Monoclinic TiIrAu from first principles

The starting structure is a calculated one from the Alexandria database (agm002027594).

How was it computed?
r2SCAN: meta-GGA DFT (our DFT code), gave the structure
HSE06: hybrid DFT (our DFT code), at the r2SCAN geometry
PBEsol: plane-wave DFT (our DFT code), relaxed for itself
PET-OMAD-S: machine-learned potential, relaxed for itself

Computing times, on virtual CPUs of a shared AMD EPYC server
Method | k-points | One run
r2SCAN (our DFT code) | 13×13×6 | 2.8 min on 1 CPU
r2SCAN (VASP) | 13×13×6 | not given
PBEsol (our DFT code) | 13×13×6 | 1.7 min on 1 CPU
r2SCAN+SOC (our DFT code) | 13×13×6 | 2.3 min on 4 CPUs
HSE06 (our DFT code) | 12×12×6 | 2.8 min on 12 CPUs
PET-OMAD-S | n/a | under 1 s on 1 CPU
One run is the wall time to compute the 6-atom cell from scratch, at fixed geometry with those k-points, plus any analysis of its bands, orbitals and charges, which differs between methods.

HSE06 tends to make a metal's bands too wide and its moments too large, so a GGA is often nearer to measurement. The density of states is a broadened average over interpolated bands, and can be 20% or more from the value at the Fermi level itself.

Where are the atoms?
The crystal is monoclinic, C2/m (No. 12), with a = 9.586 Å, b = 2.954 Å, c = 7.226 Å, β = 111.7°. Its sites are Ti 4i (0.013, 0, 0.241); Ir 4i (0.649, 0, 0.044); Au 4i (0.338, 0, 0.407).

What does the calculation predict?
Property | Method and value
Formation energy (eV/atom) | r2SCAN gives −0.593, PBEsol gives −0.555, PET-OMAD-S gives −0.539
Volume per atom (Å³) | r2SCAN gives 15.84, PBEsol gives 15.48, PET-OMAD-S gives 15.43
Bulk modulus (GPa) | PBEsol gives 207, PET-OMAD-S gives 189
Density of states at E_F (states/eV per atom) | r2SCAN gives 0.56, HSE06 gives 0.40, PBEsol gives 0.60
Shear modulus (GPa) | PBEsol gives 68, PET-OMAD-S gives 67
Debye temperature from elasticity (K) | PBEsol gives 281, PET-OMAD-S gives 278
Highest phonon at Γ (cm⁻¹) | PBEsol gives 296, PET-OMAD-S gives 269

It has no band gap in r2SCAN, and the states at the Fermi level are mainly Ti d and Ir d. It has none in HSE06 either.

What is known of its stability?
At 0 K, PBEsol finds no imaginary vibration at the zone centre.